Relaxed structures: BaSiO3

Biaxial strain was applied to BaSiO3 in the (100) plane. Positive strain is tensile. The atoms and the rest of the lattice relaxed, so that the only stress is the imposed one.

BaSiO3 (P212121), -1.2% biaxial strain in the (100) plane, relaxed in r2SCAN (VASP):
{"group": "P2_12_12_1", "cell": {"a": 4.622, "b": 5.55, "c": 12.327}, "sites": [["Ba", "4a", 0.2276, 0.1899, 0.1425], ["O", "4a", 0.1788, 0.2814, 0.5441], ["O", "4a", 0.2396, 0.6067, 0.8324], ["O", "4a", 0.2406, 0.076, 0.9023], ["Si", "4a", 0.173, 0.798, 0.9261]]}

BaSiO3 (P212121), -1.2% biaxial strain in the (100) plane, relaxed in PBEsol (VASP):
{"group": "P2_12_12_1", "cell": {"a": 4.587, "b": 5.507, "c": 12.302}, "sites": [["Ba", "4a", 0.2274, 0.1878, 0.1415], ["O", "4a", 0.1849, 0.2834, 0.5457], ["O", "4a", 0.2404, 0.0842, 0.9052], ["O", "4a", 0.2416, 0.6101, 0.8304], ["Si", "4a", 0.1728, 0.8009, 0.926]]}

BaSiO3 (P212121), -2.4% biaxial strain in the (100) plane, relaxed in r2SCAN (VASP):
{"group": "P2_12_12_1", "cell": {"a": 4.657, "b": 5.482, "c": 12.177}, "sites": [["Ba", "4a", 0.2265, 0.1927, 0.1423], ["O", "4a", 0.1797, 0.2832, 0.5448], ["O", "4a", 0.236, 0.5996, 0.8322], ["O", "4a", 0.2406, 0.0754, 0.9006], ["Si", "4a", 0.1705, 0.7956, 0.9257]]}

BaSiO3 (P212121), -2.4% biaxial strain in the (100) plane, relaxed in PBEsol (VASP):
{"group": "P2_12_12_1", "cell": {"a": 4.624, "b": 5.44, "c": 12.152}, "sites": [["Ba", "4a", 0.2264, 0.1908, 0.1413], ["O", "4a", 0.1859, 0.2854, 0.5465], ["O", "4a", 0.2377, 0.6029, 0.8302], ["O", "4a", 0.2403, 0.0836, 0.9036], ["Si", "4a", 0.1701, 0.7984, 0.9256]]}

BaSiO3 (P212121), -3.6% biaxial strain in the (100) plane, relaxed in r2SCAN (VASP):
{"group": "P2_12_12_1", "cell": {"a": 4.693, "b": 5.415, "c": 12.027}, "sites": [["Ba", "4a", 0.2252, 0.1953, 0.1422], ["O", "4a", 0.1804, 0.2849, 0.5455], ["O", "4a", 0.2321, 0.5919, 0.8319], ["O", "4a", 0.2406, 0.0743, 0.8985], ["Si", "4a", 0.1681, 0.7928, 0.9253]]}

BaSiO3 (P212121), -3.6% biaxial strain in the (100) plane, relaxed in PBEsol (VASP):
{"group": "P2_12_12_1", "cell": {"a": 4.662, "b": 5.373, "c": 12.003}, "sites": [["Ba", "4a", 0.225, 0.1933, 0.1413], ["O", "4a", 0.1868, 0.2873, 0.5473], ["O", "4a", 0.2336, 0.5953, 0.83], ["O", "4a", 0.2402, 0.0828, 0.9017], ["Si", "4a", 0.1673, 0.7958, 0.9252]]}

BaSiO3 (P212121), -3.6% biaxial strain in the (100) plane, other dimensions held, relaxed in r2SCAN (VASP):
{"group": "P2_12_12_1", "cell": {"a": 4.587, "b": 5.415, "c": 12.027}, "sites": [["Ba", "4a", 0.2224, 0.1931, 0.1426], ["O", "4a", 0.1941, 0.286, 0.5469], ["O", "4a", 0.2292, 0.5939, 0.8318], ["O", "4a", 0.2369, 0.0753, 0.8995], ["Si", "4a", 0.1619, 0.794, 0.9252]]}

BaSiO3 (P212121), -3.6% biaxial strain in the (100) plane, other dimensions held, relaxed in PBEsol (VASP):
{"group": "P2_12_12_1", "cell": {"a": 4.551, "b": 5.373, "c": 12.003}, "sites": [["Ba", "4a", 0.2221, 0.1909, 0.1419], ["O", "4a", 0.2015, 0.2885, 0.5486], ["O", "4a", 0.2296, 0.5964, 0.8299], ["O", "4a", 0.2361, 0.0833, 0.9024], ["Si", "4a", 0.1607, 0.7967, 0.925]]}
